Magnetic moments of YNi2Al3 (P6/mmm)

The starting structure is Materials Project mp-5063.

Method
VASP relaxed the atoms and the lattice in PBE, with PBE PAW potentials (Al, Ni_pv, Y_sv), a 520 eV cutoff, Gaussian smearing of 0.1 eV and 4×4×7 k-points along the computed cell's own vectors. The spins are collinear and spin–orbit coupling is left out, so no moment has an orbital part. An atom's moment is the part within a sphere round it, so the atoms' moments needn't add up to the cell's.

Computing times, on virtual CPUs of a shared Intel Xeon server
Method | k-points | Work | Runs | Total CPU time
PBE (VASP) | 4×4×7 | 1 cell of 18 atoms, relaxed | 4 | 2 h
A total includes any relaxation, mostly from another method's geometry, and further runs for band edges, spin states, other properties or references, whose cells and meshes can differ.

The PBE formation energy is against the pure elements, each relaxed by the same method, and has no fitted corrections. In a test on known compounds, such values lay typically 0.05 eV per atom from measured enthalpies, and over 0.18 in one case of ten. It doesn't show whether the crystal is stable against other compounds.

Structure
The crystal is hexagonal (P6/mmm). Its 18-atom cell in JSON:
{"lattice_angstrom": [[9.0142, 0.0, 0.0], [-4.5071, 7.8065, 0.0], [0.0, 0.0, 4.0633]], "species": ["Al", "Al", "Al", "Al", "Al", "Al", "Al", "Al", "Al", "Ni", "Ni", "Ni", "Ni", "Ni", "Ni", "Y", "Y", "Y"], "fractional": [[0.0, 0.2964, 0.5], [0.0, 0.5, 0.0], [0.5, 0.5, 0.0], [0.5, 0.0, 0.0], [0.7036, 0.0, 0.5], [0.7036, 0.7036, 0.5], [0.2964, 0.0, 0.5], [0.0, 0.7036, 0.5], [0.2964, 0.2964, 0.5], [0.8181, 0.1819, 0.0], [0.8181, 0.6363, 0.0], [0.1819, 0.8181, 0.0], [0.6363, 0.8181, 0.0], [0.3637, 0.1819, 0.0], [0.1819, 0.3637, 0.0], [0.3333, 0.6667, 0.5], [0.6667, 0.3333, 0.5], [0.0, 0.0, 0.0]]}

Spin moments in μB, in the same order of atoms:
PBE: 0.00 0.00 0.00 0.00 0.00 0.00 0.00 0.00 0.00 0.00 0.00 0.00 0.00 0.00 0.00 0.00 0.00 0.00

Results
Property | Method and value
Net spin moment of the 18-atom cell | PBE gives 0.00 μB
Formation energy | PBE gives −0.664 eV/atom
Volume | PBE gives 15.89 Å³ per atom

In PBE the state given has no atom with a moment of 0.1 μB or more, and no gap or one of under 0.1 eV. Its spins started with sizes of 1.5 μB on Ni. The crystal was first relaxed from a start with parallel spins, and two other patterns of signs were then tried at that geometry. Both ended with much the same moments as the first. An order that wasn't tried may lie lower. The relaxation kept the symmetry of the atoms and their starting spins. Any distortions of under 0.02 Å were then averaged out.